Relaxed structures: KFeCl3

Films of KFeCl3 with (001) faces were cut to different thicknesses. Each has the bulk's composition, and bare surfaces. The in-plane lattice was held at the bulk's, and all atoms relaxed.

KFeCl3 (Pnma), spin-polarized, relaxed in PBEsol (GPAW):
{"group": "Pnma", "cell": {"a": 8.584, "b": 3.661, "c": 14.189}, "sites": [["Cl", "4c", 0.028, 0.25, 0.8994], ["Cl", "4c", 0.179, 0.25, 0.4971], ["Cl", "4c", 0.2286, 0.75, 0.7038], ["Fe", "4c", 0.1522, 0.25, 0.054], ["K", "4c", 0.0616, 0.75, 0.3285]]}

The (001) surface of KFeCl3 (Pnma), 7.1 Å film, spin-polarized, relaxed in PBEsol (GPAW):
10
Lattice="8.584 0 0 0 3.6612 0 0 0 18.7845" pbc="T T F"
Cl 6.721 0.915 6.536
K 0.38 2.746 7.188
Cl 4.049 2.746 7.966
Fe 5.587 0.915 8.559
Cl 1.581 0.915 9.279
Cl 7.003 2.746 9.506
Fe 2.997 2.746 10.225
Cl 4.535 0.915 10.819
K 8.204 0.915 11.597
Cl 1.863 2.746 12.248

The (001) surface of KFeCl3 (Pnma), 14.2 Å film, spin-polarized, relaxed in PBEsol (GPAW):
20
Lattice="8.584 0 0 0 3.6612 0 0 0 25.8789" pbc="T T F"
Cl 6.738 0.915 6.51
K 0.39 2.746 7.203
Cl 4.053 2.746 7.907
Fe 5.621 0.915 8.539
Cl 1.534 0.915 9.335
Cl 7.002 2.746 9.489
Fe 3.02 2.746 10.126
Cl 4.537 0.915 10.769
K 8.054 0.915 11.86
Cl 1.972 2.746 12.248
Cl 6.264 2.746 13.631
K 3.762 0.915 14.019
Cl 0.245 0.915 15.11
Fe 7.312 2.746 15.753
Cl 2.71 2.746 16.39
Cl 5.826 0.915 16.544
Fe 1.329 0.915 17.34
Cl 8.345 2.746 17.972
K 4.682 2.746 18.676
Cl 2.446 0.915 19.369

The (001) surface of KFeCl3 (Pnma), 21.3 Å film, spin-polarized, relaxed in PBEsol (GPAW):
30
Lattice="8.584 0 0 0 3.6612 0 0 0 32.9732" pbc="T T F"
Cl 6.744 0.915 6.49
K 0.399 2.746 7.187
Cl 4.055 2.746 7.892
Fe 5.627 0.915 8.518
Cl 1.541 0.915 9.32
Cl 7.007 2.746 9.469
Fe 3.023 2.746 10.118
Cl 4.543 0.915 10.748
K 8.055 0.915 11.841
Cl 1.982 2.746 12.238
Cl 6.252 2.746 13.594
K 3.765 0.915 14.041
Cl 0.24 0.915 15.053
Fe 7.283 2.746 15.726
Cl 2.756 2.746 16.445
Cl 5.828 0.915 16.529
Fe 1.301 0.915 17.247
Cl 8.344 2.746 17.92
K 4.819 2.746 18.932
Cl 2.333 0.915 19.379
Cl 6.602 0.915 20.736
K 0.529 2.746 21.132
Cl 4.041 2.746 22.225
Fe 5.561 0.915 22.855
Cl 1.577 0.915 23.505
Cl 7.043 2.746 23.653
Fe 2.957 2.746 24.455
Cl 4.529 0.915 25.081
K 8.185 0.915 25.786
Cl 1.84 2.746 26.483
